Relaxed structures: Zr2CN

The C and N atoms of Zr2CN were arranged in different patterns on the sites that they share. All patterns used one cell of 16 atoms with 8 of these sites, and the atoms and the lattice relaxed.

Zr2CN (P-1), relaxed in PBE (VASP):
{"group": "P-1", "cell": {"a": 3.293, "b": 5.7, "c": 5.701, "alpha": 80.4, "beta": 89.98, "gamma": 73.24}, "sites": [["C", "2i", 0.126, 0.748, 0.3731], ["N", "2i", 0.3768, 0.2464, 0.123], ["Zr", "1a", 0, 0, 0], ["Zr", "1f", 0.5, 0, 0.5], ["Zr", "2i", 0.2506, 0.4987, 0.7482]]}

Zr2CN (P-1), relaxed in PBEsol (SIESTA):
{"group": "P-1", "cell": {"a": 3.271, "b": 5.661, "c": 5.661, "alpha": 80.41, "beta": 89.97, "gamma": 73.22}, "sites": [["C", "2i", 0.1259, 0.7482, 0.3732], ["N", "2i", 0.3766, 0.2468, 0.1233], ["Zr", "1a", 0, 0, 0], ["Zr", "1f", 0.5, 0, 0.5], ["Zr", "2i", 0.2503, 0.4992, 0.7488]]}

Zr2CN (Pmmm), relaxed in PBE (VASP):
{"group": "Pmmm", "cell": {"a": 3.288, "b": 3.295, "c": 4.649}, "sites": [["C", "1d", 0.5, 0, 0.5], ["N", "1e", 0, 0.5, 0], ["Zr", "1b", 0.5, 0, 0], ["Zr", "1g", 0, 0.5, 0.5]]}

Zr2CN (Pmmm), relaxed in PBEsol (SIESTA):
{"group": "Pmmm", "cell": {"a": 3.267, "b": 3.271, "c": 4.617}, "sites": [["C", "1d", 0.5, 0, 0.5], ["N", "1e", 0, 0.5, 0], ["Zr", "1b", 0.5, 0, 0], ["Zr", "1g", 0, 0.5, 0.5]]}

Zr2CN (C2/c), relaxed in PBE (VASP):
{"group": "C2/c", "cell": {"a": 11.405, "b": 6.585, "c": 5.702, "beta": 109.5}, "sites": [["C", "8f", 0.1252, 0.3734, 0.4977], ["N", "8f", 0.1249, 0.1231, 0.0036], ["Zr", "4e", 0, 0.1275, 0.25], ["Zr", "4e", 0, 0.3757, 0.75], ["Zr", "8f", 0.2497, 0.3754, 0.2516]]}

Zr2CN (C2/c), relaxed in PBEsol (SIESTA):
{"group": "C2/c", "cell": {"a": 11.326, "b": 6.539, "c": 5.661, "beta": 109.48}, "sites": [["C", "8f", 0.1252, 0.3735, 0.4979], ["N", "8f", 0.1249, 0.1233, 0.0032], ["Zr", "4e", 0, 0.127, 0.25], ["Zr", "4e", 0, 0.3753, 0.75], ["Zr", "8f", 0.2498, 0.3753, 0.251]]}

Zr2CN (C2/m), relaxed in PBE (VASP):
{"group": "C2/m", "cell": {"a": 5.703, "b": 3.293, "c": 5.703, "beta": 109.51}, "sites": [["C", "2b", 0, 0.5, 0], ["N", "2c", 0, 0, 0.5], ["Zr", "4i", 0.2492, 0, 0.2475]]}

Zr2CN (C2/m), relaxed in PBEsol (SIESTA):
{"group": "C2/m", "cell": {"a": 5.663, "b": 3.271, "c": 5.663, "beta": 109.48}, "sites": [["C", "2b", 0, 0.5, 0], ["N", "2c", 0, 0, 0.5], ["Zr", "4i", 0.2493, 0, 0.2479]]}
